Relaxed structures: InGa2P3

One point defect at a time was put into InGa2P3: P vacancy (next to 3 Ga and 1 In); Ga vacancy (site 2 of 3); O interstitial. The perfect cell has 24 atoms. Its lattice was held, and the atoms relaxed.

InGa2P3 (P2), relaxed in r2SCAN+rVV10:
{"group": "P2", "cell": {"a": 5.581, "b": 5.598, "c": 8.82, "beta": 108.44}, "sites": [["Ga", "1a", 0, 0, 0], ["Ga", "1c", 0.5, 0.5, 0], ["Ga", "2e", 0.3366, 0, 0.6733], ["In", "2e", 0.1663, 0.5, 0.3326], ["P", "1b", 0, 0.7776, 0.5], ["P", "1d", 0.5, 0.2225, 0.5], ["P", "2e", 0.1818, 0.2427, 0.8421], ["P", "2e", 0.3397, 0.7573, 0.1579]]}

A neutral P vacancy (next to 3 Ga and 1 In) in InGa2P3 (P2), 24-atom cell, spin-polarized, relaxed in r2SCAN:
23
Lattice="5.5973 -0.0005 5.616 -5.5973 0.0005 5.616 2.7994 -8.3935 0" pbc="T T T"
Ga 2.704 -8.274 0.135
P 1.552 -4.345 1.336
In 3.22 -6.198 2.422
In 0.084 -2.835 2.77
Ga 5.418 -8.211 2.902
P 1.414 -7.083 4.168
P 4.107 -4.337 4.256
P 1.409 -1.322 4.306
P -1.428 -4.161 4.357
Ga 0.321 -5.355 5.294
Ga 5.598 -5.566 5.633
Ga 2.819 -2.792 5.563
Ga 2.746 -8.389 5.679
Ga -2.846 -2.726 5.693
P 1.38 -4.122 6.94
P 4.263 -7.064 6.986
P 4.108 -1.383 7.003
P -1.605 -1.2 7.051
In 2.782 -5.638 8.435
In -0.134 -2.707 8.506
Ga 2.742 -0.042 8.467
P 1.295 -7.027 9.917
P 1.381 -1.273 9.985

A neutral P vacancy (next to 3 Ga and 1 In) in InGa2P3 (P2), 24-atom cell, spin-polarized, relaxed in PBEsol:
23
Lattice="5.5789 -0.0003 5.5956 -5.5789 0.0003 5.5956 2.7899 -8.3661 0" pbc="T T T"
Ga 2.707 -8.236 0.149
P 1.553 -4.34 1.339
In 3.218 -6.18 2.398
In 0.085 -2.834 2.766
Ga 5.392 -8.176 2.879
P 1.42 -7.056 4.141
P 4.083 -4.336 4.227
P -1.43 -4.148 4.344
P 1.404 -1.314 4.287
Ga 0.311 -5.347 5.29
Ga 2.811 -2.784 5.536
Ga 5.579 -5.545 5.61
Ga 2.736 -8.36 5.657
Ga -2.839 -2.718 5.675
P 1.375 -4.098 6.923
P 4.251 -7.04 6.958
P 4.1 -1.382 6.977
P -1.602 -1.192 7.025
In 2.771 -5.62 8.403
Ga 2.735 -0.045 8.437
In -0.14 -2.693 8.481
P 1.291 -7.007 9.882
P 1.372 -1.265 9.955

A neutral P vacancy (next to 3 Ga and 1 In) in InGa2P3 (P2), 24-atom cell, spin-polarized, relaxed in r2SCAN+rVV10:
23
Lattice="5.5811 -0.0005 5.5975 -5.5811 0.0005 5.5975 2.7912 -8.3672 0" pbc="T T T"
Ga 2.705 -8.239 0.142
P 1.552 -4.337 1.335
In 3.221 -6.186 2.4
In 0.085 -2.832 2.764
Ga 5.397 -8.177 2.885
P 1.415 -7.058 4.149
P 4.09 -4.331 4.237
P -1.427 -4.148 4.347
P 1.405 -1.315 4.29
Ga 0.315 -5.345 5.283
Ga 2.811 -2.784 5.542
Ga 5.582 -5.549 5.614
Ga 2.738 -8.362 5.66
Ga -2.839 -2.717 5.677
P 1.372 -4.104 6.92
P 4.251 -7.042 6.963
P 4.101 -1.382 6.978
P -1.604 -1.191 7.028
In 2.771 -5.619 8.407
Ga 2.736 -0.045 8.439
In -0.139 -2.694 8.482
P 1.291 -7.007 9.885
P 1.376 -1.266 9.957

A neutral Ga vacancy (site 2 of 3) in InGa2P3 (P2), 24-atom cell, relaxed in r2SCAN:
23
Lattice="5.5973 -0.0005 5.616 -5.5973 0.0005 5.616 2.7994 -8.3935 0" pbc="T T T"
P 1.481 -4.208 1.275
In 2.95 -5.703 2.757
In 0.116 -2.745 2.851
P 1.377 -7.053 4.199
P -1.399 -4.196 4.329
P 1.532 -1.237 4.33
P 4.198 -4.197 4.38
Ga 2.788 -8.374 5.618
Ga 0.001 -5.68 5.576
Ga -2.799 -2.713 5.576
Ga -5.586 -0.019 5.618
Ga 5.615 -5.647 5.654
Ga 2.781 -2.747 5.654
P -1.189 -7.231 6.926
P 1.319 -4.186 6.891
P -1.609 -1.162 6.926
P 4.226 -7.037 7.011
P 4.171 -1.357 7.011
In -0.15 -2.691 8.373
Ga 2.799 0 8.413
In 2.683 -5.649 8.467
P 1.422 -1.341 9.815
P 1.268 -7.157 9.946

A neutral Ga vacancy (site 2 of 3) in InGa2P3 (P2), 24-atom cell, relaxed in PBEsol:
23
Lattice="5.5789 -0.0003 5.5956 -5.5789 0.0003 5.5956 2.7899 -8.3661 0" pbc="T T T"
P 1.535 -4.228 1.307
In 3.077 -5.764 2.726
In 0.13 -2.779 2.878
P 1.401 -7.03 4.11
P 1.509 -1.219 4.325
P -1.394 -4.183 4.381
P 4.184 -4.183 4.375
Ga 0.058 -5.694 5.549
Ga -2.847 -2.672 5.549
Ga 2.737 -8.336 5.593
Ga 5.639 -5.621 5.642
Ga 2.73 -2.745 5.642
Ga -5.526 -0.03 5.593
P -0.939 -7.435 6.912
P 1.254 -4.138 6.903
P -1.85 -0.93 6.912
P 4.182 -6.976 6.976
P 4.186 -1.39 6.976
In -0.287 -2.602 8.322
Ga 2.789 0 8.324
In 2.66 -5.587 8.473
P 1.389 -1.336 9.706
P 1.281 -7.147 9.92

A neutral Ga vacancy (site 2 of 3) in InGa2P3 (P2), 24-atom cell, relaxed in r2SCAN+rVV10:
23
Lattice="5.5811 -0.0005 5.5975 -5.5811 0.0005 5.5975 2.7912 -8.3672 0" pbc="T T T"
P 1.49 -4.206 1.273
In 2.968 -5.701 2.744
In 0.128 -2.743 2.846
P 1.378 -7.031 4.176
P -1.395 -4.183 4.321
P 1.542 -1.217 4.307
P 4.186 -4.184 4.371
Ga 2.776 -8.35 5.598
Ga 0.006 -5.667 5.556
Ga 5.604 -5.633 5.637
Ga -2.796 -2.699 5.556
Ga 2.769 -2.735 5.637
Ga -5.566 -0.016 5.598
P -1.143 -7.247 6.912
P 1.301 -4.161 6.871
P -1.647 -1.12 6.912
P 4.206 -7.01 6.991
P 4.166 -1.358 6.991
In -0.177 -2.666 8.342
In 2.663 -5.624 8.444
Ga 2.791 0 8.38
P 1.413 -1.337 9.773
P 1.25 -7.15 9.904

A neutral O interstitial in InGa2P3 (P2), 24-atom cell, relaxed in r2SCAN:
25
Lattice="5.5973 -0.0005 5.616 -5.5973 0.0005 5.616 2.7994 -8.3935 0" pbc="T T T"
P 1.506 -4.2 1.299
In 0.1 -2.765 2.819
Ga 0.056 -8.389 2.863
In 2.903 -5.614 2.855
Ga 2.897 -0.059 2.955
P -1.669 -3.991 4.115
P 1.512 -7.174 4.286
P 1.565 -1.392 4.333
P 4.287 -4.218 4.423
O -1.243 -5.364 4.819
Ga -2.802 -2.641 5.649
Ga -2.749 -8.356 5.667
Ga 5.684 -5.646 5.675
Ga 2.889 -2.787 5.661
Ga 0.139 -0.061 5.683
Ga 0.19 -5.977 5.784
P 1.295 -4.164 6.743
P 4.327 -7.043 7.037
P -1.4 -1.315 7.036
P 4.183 -1.319 7.011
P -1.258 -7.206 7.148
In 2.668 -5.581 8.267
In 0.039 -2.801 8.46
P 1.418 -7.03 9.919
P 1.456 -1.276 9.896

A neutral O interstitial in InGa2P3 (P2), 24-atom cell, relaxed in PBEsol:
25
Lattice="5.5789 -0.0003 5.5956 -5.5789 0.0003 5.5956 2.7899 -8.3661 0" pbc="T T T"
P 1.505 -4.184 1.293
In 2.898 -5.59 2.842
In 0.102 -2.765 2.815
Ga 0.055 -8.358 2.854
Ga 2.891 -0.06 2.952
P -1.673 -3.989 4.094
P 1.517 -7.15 4.266
P 1.561 -1.393 4.32
P 4.278 -4.204 4.407
O -1.272 -5.372 4.809
Ga -2.737 -8.326 5.649
Ga 2.89 -2.774 5.645
Ga -2.788 -2.629 5.63
Ga 5.67 -5.63 5.654
Ga 0.144 -0.062 5.665
Ga 0.191 -5.963 5.761
P 1.275 -4.134 6.702
P 4.312 -7.016 7.012
P -1.393 -1.306 7.011
P 4.175 -1.313 6.994
P -1.253 -7.184 7.128
In 2.641 -5.558 8.215
In 0.04 -2.788 8.432
P 1.42 -7.004 9.88
P 1.452 -1.271 9.86

A neutral O interstitial in InGa2P3 (P2), 24-atom cell, relaxed in r2SCAN+rVV10:
25
Lattice="5.5811 -0.0005 5.5975 -5.5811 0.0005 5.5975 2.7912 -8.3672 0" pbc="T T T"
P 1.507 -4.186 1.291
In 2.897 -5.593 2.846
In 0.106 -2.761 2.813
Ga 0.056 -8.361 2.855
Ga 2.891 -0.059 2.949
P -1.666 -3.981 4.099
P 1.511 -7.151 4.271
P 1.563 -1.388 4.321
P 4.278 -4.204 4.412
O -1.257 -5.364 4.795
Ga 2.884 -2.778 5.646
Ga -2.788 -2.63 5.632
Ga -2.741 -8.329 5.65
Ga 5.671 -5.63 5.657
Ga 0.142 -0.06 5.666
Ga 0.183 -5.963 5.76
P 1.277 -4.146 6.708
P 4.315 -7.018 7.016
P -1.393 -1.308 7.014
P 4.172 -1.316 6.993
P -1.255 -7.186 7.128
In 2.651 -5.559 8.23
In 0.041 -2.792 8.434
P 1.417 -7.006 9.886
P 1.453 -1.271 9.865
